Relaxed structures: MoC

Superlattices of MoC and TaC were built with (0001) interfaces. Each has n planes of Mo and then n of Ta, and n was varied. Each stands free: its atoms and lattice relaxed, so the two kinds of layer share one in-plane lattice. The two pure crystals are given unstrained, in the same structure.

MoC (P-6m2), relaxed in rSCAN (GPAW):
{"group": "P-6m2", "cell": {"a": 2.906, "c": 2.813}, "sites": [["C", "1b", 0, 0, 0.5], ["Mo", "1e", "2/3", "1/3", 0]]}

TaMoC2 (P-6m2), 1 + 1 superlattice, relaxed in r2SCAN (VASP):
{"group": "P-6m2", "cell": {"a": 2.976, "c": 5.7}, "sites": [["C", "2h", "1/3", "2/3", 0.2599], ["Mo", "1b", 0, 0, 0.5], ["Ta", "1a", 0, 0, 0]]}

TaMoC2 (P-6m2), 1 + 1 superlattice, relaxed in PBEsol (GPAW):
{"group": "P-6m2", "cell": {"a": 2.951, "c": 5.678}, "sites": [["C", "2h", "1/3", "2/3", 0.2606], ["Mo", "1b", 0, 0, 0.5], ["Ta", "1a", 0, 0, 0]]}

TaMoC2 (P-6m2), 1 + 1 superlattice, relaxed in rSCAN (GPAW):
{"group": "P-6m2", "cell": {"a": 2.969, "c": 5.685}, "sites": [["C", "2h", "1/3", "2/3", 0.26], ["Mo", "1b", 0, 0, 0.5], ["Ta", "1a", 0, 0, 0]]}

TaMoC2 (P-6m2), 2 + 2 superlattice, relaxed in r2SCAN (VASP):
{"group": "P-6m2", "cell": {"a": 2.977, "c": 11.402}, "sites": [["C", "1c", "1/3", "2/3", 0], ["C", "1d", "1/3", "2/3", 0.5], ["C", "2h", "1/3", "2/3", 0.2583], ["Mo", "2g", 0, 0, 0.3768], ["Ta", "2g", 0, 0, 0.1262]]}

TaMoC2 (P-6m2), 2 + 2 superlattice, relaxed in PBEsol (GPAW):
{"group": "P-6m2", "cell": {"a": 2.952, "c": 11.355}, "sites": [["C", "1c", "1/3", "2/3", 0], ["C", "1d", "1/3", "2/3", 0.5], ["C", "2h", "1/3", "2/3", 0.2588], ["Mo", "2g", 0, 0, 0.3771], ["Ta", "2g", 0, 0, 0.1265]]}

TaMoC2 (P-6m2), 3 + 3 superlattice, relaxed in r2SCAN (VASP):
{"group": "P-6m2", "cell": {"a": 2.979, "c": 17.086}, "sites": [["C", "2h", "1/3", "2/3", 0.0852], ["C", "2h", "1/3", "2/3", 0.2569], ["C", "2h", "1/3", "2/3", 0.4186], ["Mo", "1b", 0, 0, 0.5], ["Mo", "2g", 0, 0, 0.3358], ["Ta", "1a", 0, 0, 0], ["Ta", "2g", 0, 0, 0.1685]]}

TaMoC2 (P-6m2), 3 + 3 superlattice, relaxed in PBEsol (GPAW):
{"group": "P-6m2", "cell": {"a": 2.954, "c": 17.019}, "sites": [["C", "2h", "1/3", "2/3", 0.0853], ["C", "2h", "1/3", "2/3", 0.2573], ["C", "2h", "1/3", "2/3", 0.4187], ["Mo", "1b", 0, 0, 0.5], ["Mo", "2g", 0, 0, 0.3362], ["Ta", "1a", 0, 0, 0], ["Ta", "2g", 0, 0, 0.1689]]}

TaMoC2 (P-6m2), 4 + 4 superlattice, relaxed in r2SCAN (VASP):
{"group": "P-6m2", "cell": {"a": 2.98, "c": 22.772}, "sites": [["C", "1c", "1/3", "2/3", 0], ["C", "1d", "1/3", "2/3", 0.5], ["C", "2h", "1/3", "2/3", 0.1273], ["C", "2h", "1/3", "2/3", 0.2562], ["C", "2h", "1/3", "2/3", 0.3776], ["Mo", "2g", 0, 0, 0.3153], ["Mo", "2g", 0, 0, 0.4384], ["Ta", "2g", 0, 0, 0.0633], ["Ta", "2g", 0, 0, 0.1898]]}

TaMoC2 (P-6m2), 4 + 4 superlattice, relaxed in PBEsol (GPAW):
{"group": "P-6m2", "cell": {"a": 2.955, "c": 22.681}, "sites": [["C", "1c", "1/3", "2/3", 0], ["C", "1d", "1/3", "2/3", 0.5], ["C", "2h", "1/3", "2/3", 0.1275], ["C", "2h", "1/3", "2/3", 0.2566], ["C", "2h", "1/3", "2/3", 0.3778], ["Mo", "2g", 0, 0, 0.3158], ["Mo", "2g", 0, 0, 0.4386], ["Ta", "2g", 0, 0, 0.0635], ["Ta", "2g", 0, 0, 0.1903]]}

TaC (P-6m2), relaxed in r2SCAN (VASP):
{"group": "P-6m2", "cell": {"a": 3.051, "c": 2.865}, "sites": [["C", "1b", 0, 0, 0.5], ["Ta", "1e", "2/3", "1/3", 0]]}

TaC (P-6m2), relaxed in rSCAN (GPAW):
{"group": "P-6m2", "cell": {"a": 3.044, "c": 2.86}, "sites": [["C", "1b", 0, 0, 0.5], ["Ta", "1e", "2/3", "1/3", 0]]}
